Computed properties of Pd2InP (Pmn21)

This crystal was built from Pd2InSb (Pmn21; itself made from PtSi by substitution) by replacing Sb by P.

How was it computed?
Structure relaxed by r2SCAN in the program VASP. Relaxed separately: PBEsol (VASP) and the machine-learned potential PET-OMAD-S.

Computing times, on virtual CPUs of a shared server
Method | k-points | One run
r2SCAN (VASP) | 10×7×6 | 5.1 min on 2 CPUs
PBEsol (VASP) | 10×7×6 | 3.1 min on 1 CPU
MS2 (VASP) | 10×7×6 | 4 min on 2 CPUs
PET-OMAD-S | n/a | under 1 s on 1 CPU
One run is the wall time to compute the 8-atom cell from scratch, at fixed geometry with those k-points, plus any analysis of its bands, orbitals and charges, which differs between methods.

The cell's proportions changed by 22% as it relaxed. The density of states is a broadened average over interpolated bands, and can be 20% or more from the value at the Fermi level itself. The formation energy's elemental references include orthorhombic P.

Where are the atoms?
The crystal is orthorhombic, Pmn21 (No. 31), with a = 3.433 Å, b = 6.363 Å, c = 6.177 Å. Its sites are Pd 2a (0, 0.795, 0.804), 2a (0, 0.213, 0.692); In 2a (0, 0.458, 0.078); P 2a (0, 0.924, 0.426).

What does the calculation predict?
Property | Method and value
Formation energy (eV/atom) | r2SCAN gives −0.475, PBEsol gives −0.492, PET-OMAD-S gives −0.505
Volume per atom (Å³) | r2SCAN gives 16.87, PBEsol gives 16.42, PET-OMAD-S gives 16.41
Bulk modulus (GPa) | PET-OMAD-S gives 130
Density of states at E_F (states/eV per atom) | r2SCAN gives 0.26, PBEsol gives 0.27

It has no band gap in r2SCAN.

What is known of its stability?
At 0 K, PET-OMAD-S finds no imaginary vibration in a supercell of 16 atoms.